Relaxed structures: CuI

In CuI, one I atom in 16 was replaced by S or Se. All runs used one cell of 32 atoms, in which the atoms and the lattice relaxed.

S substituting for I in CuI (F-43m), 1 in 16, relaxed in optB88-vdW (CP2K):
{"group": "I-43m", "cell": {"a": 12.193}, "sites": [["Cu", "8c", 0.1051, 0.1051, 0.1051], ["Cu", "24g", 0.1252, 0.3726, 0.3726], ["I", "6b", 0, 0, 0.5], ["I", "24g", 0.0021, 0.2465, 0.2465], ["S", "2a", 0, 0, 0]]}

Se substituting for I in CuI (F-43m), 1 in 16, relaxed in r2SCAN (VASP):
{"group": "I-43m", "cell": {"a": 11.971}, "sites": [["Cu", "8c", 0.1121, 0.1121, 0.1121], ["Cu", "24g", 0.1254, 0.3737, 0.3737], ["I", "6b", 0, 0, 0.5], ["I", "24g", 0.0014, 0.2481, 0.2481], ["Se", "2a", 0, 0, 0]]}

Se substituting for I in CuI (F-43m), 1 in 16, relaxed in PBEsol (VASP):
{"group": "I-43m", "cell": {"a": 11.812}, "sites": [["Cu", "8c", 0.1132, 0.1132, 0.1132], ["Cu", "24g", 0.1254, 0.3738, 0.3738], ["I", "6b", 0, 0, 0.5], ["I", "24g", 0.0015, 0.248, 0.248], ["Se", "2a", 0, 0, 0]]}

Se substituting for I in CuI (F-43m), 1 in 16, relaxed in optB88-vdW (CP2K):
{"group": "I-43m", "cell": {"a": 12.231}, "sites": [["Cu", "8c", 0.1109, 0.1109, 0.1109], ["Cu", "24g", 0.125, 0.3731, 0.3731], ["I", "6b", 0, 0, 0.5], ["I", "24g", 0.0013, 0.2478, 0.2478], ["Se", "2a", 0, 0, 0]]}
